Sn3CGe2 (I-4m2)

Sn3CGe2 was derived from Si3CGe2 (I-4m2; itself made from SiGe by substitution) by replacing Si by Sn.

We optimised the atoms and lattice with plane-wave PBEsol in GPAW, keeping the symmetry. For comparison we relaxed it with the machine-learned potential PET-OMAD-S.

Computing times, on virtual CPUs of a shared server
Method | k-points | One run
PBEsol (GPAW) | 9×9×9 | 2.8 min on 8 CPUs
PET-OMAD-S | n/a | under 1 s on 1 CPU
One run is the wall time to compute the 6-atom cell from scratch, at fixed geometry with those k-points, plus any analysis of its bands, orbitals and charges, which differs between methods.

The density of states is a broadened average over interpolated bands, and can be 20% or more from the value at the Fermi level itself. The formation energy's elemental references include diamond-cubic C.

Tetragonal, I-4m2 (No. 119), with a = 4.048 Å, c = 17.410 Å
C 2c (0, 1/2, 1/4)
Sn 4e (0, 0, 0.1853), 2b (0, 0, 1/2)
Ge 4f (1/2, 0, 0.0922)

At 0 K, PET-OMAD-S finds no imaginary vibration in a supercell of 24 atoms. In PBEsol it is unstable against its elements.

Property | Method and value
Formation energy (eV/atom) | PBEsol gives 0.461, PET-OMAD-S gives 0.438
Volume per atom (Å³) | PBEsol gives 23.78, PET-OMAD-S gives 23.75
Bulk modulus (GPa) | PET-OMAD-S gives 68
Density of states at E_F (states/eV per atom) | PBEsol gives 0.17

It has no band gap in PBEsol, and the states at the Fermi level are mainly Sn p and Ge p.